Relaxed structures: CsGaTe2

One point defect at a time was put into CsGaTe2: Te vacancy (site 5 of 5); Cs vacancy (10-fold site); Li interstitial. The perfect cell has 32 atoms. Its lattice was held, and the atoms relaxed.

CsGaTe2 (C2/c), relaxed in PBEsol (GPAW):
{"group": "C2/c", "cell": {"a": 11.831, "b": 11.832, "c": 17.852, "beta": 99.53}, "sites": [["Cs", "8f", 0.0373, 0.1872, 0.4012], ["Cs", "8f", 0.2146, 0.437, 0.1083], ["Ga", "8f", 0.1041, 0.1882, 0.6705], ["Ga", "8f", 0.1443, 0.4368, 0.8284], ["Te", "4e", 0, 0.049, 0.75], ["Te", "4e", 0, 0.4235, 0.25], ["Te", "8f", 0.0438, 0.313, 0.9211], ["Te", "8f", 0.2075, 0.0618, 0.5796], ["Te", "8f", 0.2364, 0.1876, 0.2506]]}

A neutral Te vacancy (site 5 of 5) in CsGaTe2 (C2/c), 32-atom cell, relaxed in PBEsol (GPAW):
31
Lattice="5.9155 -5.916 -0.001 5.9155 5.916 -0.001 -2.9532 0 17.6058" pbc="T T T"
Te 2.3 -0.802 1.37
Te 5.179 2.195 1.395
Cs 5.348 -3.861 1.802
Cs 8.2 -0.812 1.957
Ga 3.636 0.797 3.02
Ga 6.6 3.755 2.987
Te 5.177 -0.893 4.393
Te 8.29 2.222 4.369
Te 2.125 2.251 4.517
Te 5.155 5.271 4.49
Ga 6.363 1.043 5.567
Ga 3.458 3.959 6.224
Cs 5.194 -3.751 6.944
Cs 2.229 -0.755 6.87
Te 5.273 2.154 7.535
Te 3.727 -2.253 10.147
Te 0.747 0.727 10.16
Cs 3.694 3.704 10.461
Cs 6.671 0.731 10.757
Ga 5.186 -3.711 11.795
Ga 2.247 -0.771 11.761
Te 3.71 0.886 13.15
Te 3.718 -5.355 13.193
Te 0.593 -2.228 13.159
Te 6.838 -2.24 13.182
Ga 2.238 -3.695 14.575
Ga 5.182 -0.758 14.562
Cs 0.77 0.718 15.696
Cs 3.719 3.665 15.863
Te 3.697 -2.204 16.191
Te 6.648 0.744 16.176

A neutral Cs vacancy (10-fold site) in CsGaTe2 (C2/c), 32-atom cell, relaxed in PBEsol (GPAW):
31
Lattice="5.9155 -5.916 -0.001 5.9155 5.916 -0.001 -2.9532 0 17.6058" pbc="T T T"
Te 2.224 -0.732 1.387
Te 5.174 2.216 1.371
Cs 5.167 -3.705 1.717
Cs 8.133 -0.735 1.867
Ga 3.709 0.751 2.977
Ga 6.647 3.69 2.958
Te 5.169 -0.899 4.419
Te 2.06 2.214 4.419
Te 8.296 2.234 4.404
Te 5.188 5.337 4.403
Ga 6.652 0.751 5.792
Ga 3.71 3.693 5.797
Cs 2.218 -0.736 6.933
Cs 5.186 -3.699 7.061
Te 8.153 -0.718 7.408
Te 5.19 2.227 7.418
Te 3.681 -2.221 10.163
Te 0.736 0.723 10.209
Cs 6.652 0.74 10.624
Cs 3.702 3.699 10.559
Ga 5.151 -3.682 11.806
Ga 2.234 -0.765 11.827
Te 3.686 -5.343 13.194
Te 0.574 -2.237 13.208
Te 6.821 -2.213 13.178
Te 3.709 0.905 13.192
Ga 5.184 -0.741 14.629
Ga 2.221 -3.705 14.658
Cs 0.744 0.745 15.768
Te 3.714 -2.216 16.228
Te 6.662 0.718 16.225

A neutral Li interstitial in CsGaTe2 (C2/c), 32-atom cell, relaxed in PBEsol (GPAW):
33
Lattice="5.9155 -5.916 -0.001 5.9155 5.916 -0.001 -2.9532 0 17.6058" pbc="T T T"
Te 2.099 -0.775 1.48
Te 4.915 2.149 1.472
Cs 5.13 -3.717 1.718
Cs 8.046 -0.881 1.94
Ga 6.529 3.555 2.994
Ga 3.56 0.635 3.179
Te 5.122 5.324 4.341
Te 8.116 1.989 4.367
Te 5.019 -1.121 4.453
Te 1.937 2.095 4.702
Ga 3.709 3.713 5.789
Ga 6.47 0.536 5.868
Cs 1.983 -1.15 6.837
Cs 4.756 -3.954 7.053
Te 8.078 -0.878 7.492
Te 5.089 2.182 7.472
Li 2.33 2.245 7.857
Te 3.872 -2.007 10.103
Te 0.942 0.918 10.054
Cs 6.74 0.832 10.747
Cs 3.937 3.913 10.676
Ga 5.31 -3.527 11.706
Ga 2.381 -0.601 11.739
Te 3.853 -5.206 13.122
Te 0.724 -2.065 13.156
Te 6.968 -2.113 13.162
Te 3.802 1.037 13.196
Ga 2.369 -3.572 14.533
Ga 5.28 -0.659 14.536
Cs 0.8 0.814 15.67
Cs 3.746 3.753 15.884
Te 6.778 0.834 16.12
Te 3.839 -2.14 16.183
